Crystal record: Zn2Sn2AsBiSb2 (C2)

Zn2Sn2AsBiSb2 was built from Zn2Sn2AsSb3 (C2) by replacing 33.3% of the Sb by Bi in an ordered pattern.

Method
We optimised the atoms and lattice with plane-wave r2SCAN in our DFT code, keeping the symmetry. For comparison we relaxed it with PBEsol (our DFT code), the machine-learned potential SevenNet-l3i5 and LDA (VASP).

Computing times, on virtual CPUs of a shared Intel Xeon server
Method | k-points | One run
r2SCAN (our DFT code) | 6×6×6 | 3.5 min on 1 CPU
PBEsol (our DFT code) | 6×6×6 | 2.1 min on 1 CPU
LDA (VASP) | 6×6×6 | not given
r2SCAN+D3(BJ)+SOC (our DFT code) | 6×6×6 | 2.6 min on 4 CPUs
HSE06 (our DFT code) | 6×6×6 | 1.8 min on 8 CPUs
HISS (our DFT code) | 6×6×6 | 2.2 min on 8 CPUs
SevenNet-l3i5 | n/a | under 1 s on 1 CPU
One run is the wall time to compute the 8-atom cell from scratch, at fixed geometry with those k-points, plus any analysis of its bands, orbitals and charges, which differs between methods.

The density of states is a broadened average over interpolated bands, and can be 20% or more from the value at the Fermi level itself.

Properties
Method | Formation energy (eV/atom) | Volume per atom (Å³) | Bulk modulus (GPa) | Density of states within 0.4 eV of E_F (states/eV per atom)
r2SCAN | −0.097 | 30.58 | n/a | 0.04
PBEsol | −0.010 | 30.09 | n/a | 0.08
SevenNet-l3i5 | −0.058 | 31.70 | 41 | n/a
LDA | −0.008 | 29.41 | n/a | 0.08

It has no band gap in r2SCAN.

Stability
At 0 K, r2SCAN finds no imaginary vibration at the zone centre.

Structure
The crystal is monoclinic (C2). Its primitive cell in fractional coordinates:
a, b, c = 7.652, 7.652, 6.266 Å; α, β, γ = 114.02°, 114.02°, 48.16°
Zn 0.1296 0.119 0.8463
Zn 0.881 0.8704 0.1537
As 0.2148 0.7852 0.5
Sn 0.5917 0.6506 0.381
Sn 0.3494 0.4083 0.619
Bi 0.7704 0.2296 0
Sb 0.9813 0.5187 0.7749
Sb 0.4813 0.0187 0.2251